Relaxed structures: YMn2O4

The amount of Fe in YMn2O4 was varied, by putting it in place of one Mn atom (site 1 of 2) in cells of 28 and 14 atoms. In each cell the atoms and the lattice relaxed.

Fe substituting for Mn (site 1 of 2) in YMn2O4 (C2/c), 12.5% Fe, spin-polarized, not the ground state, relaxed in PBE (VASP):
{"group": "C2", "cell": {"a": 9.482, "b": 8.673, "c": 8.914, "beta": 92.64}, "sites": [["Fe", "2a", 0, 0.757, 0], ["Mn", "2b", 0, 0.2597, 0.5], ["Mn", "4c", 0.1112, 0.1235, 0.1285], ["Mn", "4c", 0.1165, 0.6245, 0.6295], ["Mn", "4c", 0.2492, 0.4926, 0.2508], ["O", "4c", 0.0986, 0.6319, 0.8482], ["O", "4c", 0.1071, 0.1289, 0.3461], ["O", "4c", 0.1106, 0.3501, 0.128], ["O", "4c", 0.1125, 0.8503, 0.6262], ["O", "4c", 0.13, 0.8976, 0.128], ["O", "4c", 0.1329, 0.1201, 0.9069], ["O", "4c", 0.1343, 0.3995, 0.632], ["O", "4c", 0.1354, 0.6182, 0.4087], ["Y", "4c", 0.129, 0.8754, 0.3791], ["Y", "4c", 0.1319, 0.3789, 0.8828]]}

Fe substituting for Mn (site 1 of 2) in YMn2O4 (C2/c), 25% Fe, spin-polarized, not the ground state, relaxed in PBE (VASP):
14
Lattice="0.1576 -6.2048 0.0189 6.2068 -0.0203 0.0189 -3.0191 2.953 4.7008" pbc="T T T"
O 4.783 -1.373 0.05
Y 3.216 -6.126 0.123
O 1.329 -1.372 0.103
Mn 1.634 -3.185 1.194
O 3.454 -3.451 2.286
Y -1.341 -1.669 2.265
O 3.376 0.003 2.339
O 0.042 -3.379 2.513
Mn -1.467 1.415 2.526
O -0.038 0.097 2.666
Fe 1.731 -0.066 3.545
O 1.934 -1.832 4.423
Mn 3.283 -3.231 4.563
O -1.543 -1.828 4.576
